Relaxed structures: SnTe2

Superlattices of SnTe2 and HfTe2 were built with (0001) interfaces. Each has n planes of Sn and then n of Hf, and n was varied. Each stands free: its atoms and lattice relaxed, so the two kinds of layer share one in-plane lattice. The two pure crystals are given unstrained, in the same structure.

SnTe2 (P63mc), relaxed in PBEsol (GPAW):
{"group": "P6_3mc", "cell": {"a": 4.181, "c": 11.914}, "sites": [["Sn", "2b", "1/3", "2/3", 0.9985], ["Te", "2a", 0, 0, 0.1502], ["Te", "2b", "1/3", "2/3", 0.3521]]}

SnTe2 (P63mc), relaxed in SOGGA (VASP):
{"group": "P6_3mc", "cell": {"a": 4.152, "c": 11.905}, "sites": [["Sn", "2b", "1/3", "2/3", 0.9985], ["Te", "2a", 0, 0, 0.1511], ["Te", "2b", "1/3", "2/3", 0.3512]]}

HfSnTe4 (P3m1), 1 + 1 superlattice, relaxed in PBEsol (GPAW):
{"group": "P3m1", "cell": {"a": 3.98, "c": 13.361}, "sites": [["Hf", "1b", "1/3", "2/3", 0.9969], ["Sn", "1c", "2/3", "1/3", 0.5032], ["Te", "1a", 0, 0, 0.127], ["Te", "1a", 0, 0, 0.6383], ["Te", "1b", "1/3", "2/3", 0.369], ["Te", "1c", "2/3", "1/3", 0.8673]]}

HfSnTe4 (P3m1), 1 + 1 superlattice, relaxed in SOGGA (VASP):
{"group": "P3m1", "cell": {"a": 3.95, "c": 13.159}, "sites": [["Hf", "1b", "1/3", "2/3", 0.9968], ["Sn", "1c", "2/3", "1/3", 0.5031], ["Te", "1a", 0, 0, 0.1296], ["Te", "1a", 0, 0, 0.6414], ["Te", "1b", "1/3", "2/3", 0.3662], ["Te", "1c", "2/3", "1/3", 0.8645]]}

HfSnTe4 (P3m1), 1 + 1 superlattice, relaxed in r2SCAN (VASP):
{"group": "P3m1", "cell": {"a": 4.067, "c": 14.238}, "sites": [["Hf", "1b", "1/3", "2/3", 0.9986], ["Sn", "1c", "2/3", "1/3", 0.5017], ["Te", "1a", 0, 0, 0.1187], ["Te", "1a", 0, 0, 0.6261], ["Te", "1b", "1/3", "2/3", 0.3775], ["Te", "1c", "2/3", "1/3", 0.8789]]}

HfSnTe4 (P3m1), 2 + 2 superlattice, relaxed in PBEsol (GPAW):
{"group": "P3m1", "cell": {"a": 3.987, "c": 26.312}, "sites": [["Hf", "1b", "1/3", "2/3", 0.4967], ["Hf", "1c", "2/3", "1/3", 0.7499], ["Sn", "1b", "1/3", "2/3", 0.0054], ["Sn", "1c", "2/3", "1/3", 0.2479], ["Te", "1a", 0, 0, 0.0759], ["Te", "1a", 0, 0, 0.316], ["Te", "1a", 0, 0, 0.5627], ["Te", "1a", 0, 0, 0.8158], ["Te", "1b", "1/3", "2/3", 0.1786], ["Te", "1b", "1/3", "2/3", 0.6841], ["Te", "1c", "2/3", "1/3", 0.4311], ["Te", "1c", "2/3", "1/3", 0.9376]]}

HfSnTe4 (P3m1), 2 + 2 superlattice, relaxed in SOGGA (VASP):
{"group": "P3m1", "cell": {"a": 3.957, "c": 25.979}, "sites": [["Hf", "1b", "1/3", "2/3", 0.497], ["Hf", "1c", "2/3", "1/3", 0.7496], ["Sn", "1b", "1/3", "2/3", 0.0045], ["Sn", "1c", "2/3", "1/3", 0.2488], ["Te", "1a", 0, 0, 0.0766], ["Te", "1a", 0, 0, 0.3181], ["Te", "1a", 0, 0, 0.5641], ["Te", "1a", 0, 0, 0.8167], ["Te", "1b", "1/3", "2/3", 0.1779], ["Te", "1b", "1/3", "2/3", 0.6827], ["Te", "1c", "2/3", "1/3", 0.4302], ["Te", "1c", "2/3", "1/3", 0.9355]]}

HfSnTe4 (P3m1), 2 + 2 superlattice, relaxed in r2SCAN (VASP):
{"group": "P3m1", "cell": {"a": 4.071, "c": 28.253}, "sites": [["Hf", "1b", "1/3", "2/3", 0.499], ["Hf", "1c", "2/3", "1/3", 0.7494], ["Sn", "1b", "1/3", "2/3", 0.0028], ["Sn", "1c", "2/3", "1/3", 0.2491], ["Te", "1a", 0, 0, 0.0657], ["Te", "1a", 0, 0, 0.3117], ["Te", "1a", 0, 0, 0.5596], ["Te", "1a", 0, 0, 0.8098], ["Te", "1b", "1/3", "2/3", 0.1864], ["Te", "1b", "1/3", "2/3", 0.6891], ["Te", "1c", "2/3", "1/3", 0.4389], ["Te", "1c", "2/3", "1/3", 0.9402]]}

HfTe2 (P63mc), relaxed in PBEsol (GPAW):
{"group": "P6_3mc", "cell": {"a": 3.867, "c": 13.569}, "sites": [["Hf", "2b", "1/3", "2/3", 0], ["Te", "2a", 0, 0, 0.1324], ["Te", "2b", "1/3", "2/3", 0.3685]]}

HfTe2 (P63mc), relaxed in SOGGA (VASP):
{"group": "P6_3mc", "cell": {"a": 3.821, "c": 13.434}, "sites": [["Hf", "2b", "1/3", "2/3", 0.9999], ["Te", "2a", 0, 0, 0.135], ["Te", "2b", "1/3", "2/3", 0.3659]]}

HfTe2 (P63mc), relaxed in r2SCAN (VASP):
{"group": "P6_3mc", "cell": {"a": 4.001, "c": 14.244}, "sites": [["Hf", "2b", "1/3", "2/3", 0.0001], ["Te", "2a", 0, 0, 0.1222], ["Te", "2b", "1/3", "2/3", 0.3785]]}
